LiCuInGaTe4 (I-4)

This crystal was built from Cu2InGaTe4 (I-4) by replacing 50% of the Cu by Li in an ordered pattern.

How was it computed?
HSE06: hybrid DFT (our DFT code), gave the structure
r2SCAN: meta-GGA DFT (our DFT code), relaxed for itself
PET-OMat-S: machine-learned potential, relaxed for itself

Computing times, on virtual CPUs of a shared AMD EPYC server
Method | k-points | One run
HSE06 (our DFT code) | 6×6×6 | 57 s on 8 CPUs
r2SCAN (our DFT code) | 6×6×6 | 1.8 min on 1 CPU
TPSS (VASP) | 6×6×6 | not given
DD-PBE0 (our DFT code) | 4×4×4 | 68 s on 2 CPUs
PET-OMat-S | n/a | under 1 s on 1 CPU
One run is the wall time to compute the 8-atom cell from scratch, at fixed geometry with those k-points, plus any analysis of its bands, orbitals and charges, which differs between methods. One run of DD-PBE0 (our DFT code) leaves out the run for its permittivity.

Spin-orbit coupling is left out of the properties listed below, though the crystal holds Te.

Where are the atoms?
The crystal is tetragonal (I-4). Its primitive cell in extended XYZ format, in Å:
8
Lattice="2.5665 -7.1879 0 7.6324 -0.0084 0 -5.0995 3.5981 4.3934" pbc="T T T"
Li 0 0 0
Cu 3.816 -0.004 2.197
Ga 1.283 -3.594 2.197
In 5.099 -3.598 0
Te 5.156 -6.399 0.011
Te 3.749 -2.632 2.256
Te 2.658 0.886 4.383
Te -1.363 0.949 2.138

What is known of its stability?
At 0 K, HSE06 finds no imaginary vibration at the zone centre. Its HSE06 energy of mixing from Cu2InGaTe4 and Li2InGaTe4 in the I-4 structure is +8 meV/atom.

What does the calculation predict?
Property | Method and value
Band gap (eV) | HSE06 gives 1.72, r2SCAN gives 1.14
Formation energy (eV/atom) | HSE06 gives −0.585, r2SCAN gives −0.547, PET-OMat-S gives −0.452
Volume per atom (Å³) | HSE06 gives 30.12, r2SCAN gives 30.00, PET-OMat-S gives 30.75
Bulk modulus (GPa) | PET-OMat-S gives 34

In HSE06 the gap is direct. Local-orbital PBEsol in the program CP2K disagrees on the band gap, giving 0.56 eV. GAM typically makes a semiconductor's gap 0.7 eV too narrow. GAM in the program VASP disagrees on the band gap, giving 0.67 eV.